Relaxed structures: In2NP

Films of In2NP with (11-20) faces were cut to different thicknesses. Each has the bulk's composition, and bare surfaces. Indices refer to the conventional cell of the ordered crystal (P3m1). The in-plane lattice was held at the bulk's, and all atoms relaxed.

The (11-20) surface of In2NP (P3m1), 3.8 Å film, relaxed in PBEsol (Quantum ESPRESSO):
8
Lattice="6.3673 0 0 0 6.6049 0 0 0 14.9094" pbc="T T F"
P 4.042 5.352 5.942
In 6.283 5.22 6.977
N 0.955 3.463 7.096
In 2.983 3.578 7.317
In 2.983 0.276 7.593
N 0.955 0.16 7.813
In 6.283 1.917 7.932
P 4.042 2.049 8.968

The (11-20) surface of In2NP (P3m1), 5.7 Å film, relaxed in PBEsol (Quantum ESPRESSO):
12
Lattice="6.3673 0 0 0 6.6049 0 0 0 16.8188" pbc="T T F"
P 3.976 5.743 6.075
N 0.888 3.339 6.735
In 2.934 3.568 6.662
In 6.285 5.172 6.859
In 0.311 2.077 8.409
P 4.081 2.145 8.409
N 0.828 6.52 8.409
In 3.033 6.453 8.409
In 6.285 5.172 9.96
N 0.888 3.339 10.084
In 2.934 3.568 10.156
P 3.976 5.743 10.744

The (11-20) surface of In2NP (P3m1), 7.6 Å film, relaxed in PBEsol (Quantum ESPRESSO):
16
Lattice="6.3673 0 0 0 6.6049 0 0 0 18.7283" pbc="T T F"
P 3.981 5.667 5.915
In 2.942 3.604 6.803
N 0.899 3.439 6.981
In 6.19 5.218 6.996
In 2.989 6.511 8.14
N 0.825 6.554 8.373
In 0.282 2.086 8.47
P 4.05 2.147 8.495
P 4.05 5.449 10.233
In 0.282 5.389 10.258
N 0.825 3.252 10.355
In 2.989 3.209 10.588
N 0.899 0.136 11.747
In 6.19 1.915 11.732
In 2.942 0.301 11.925
P 3.981 2.365 12.814
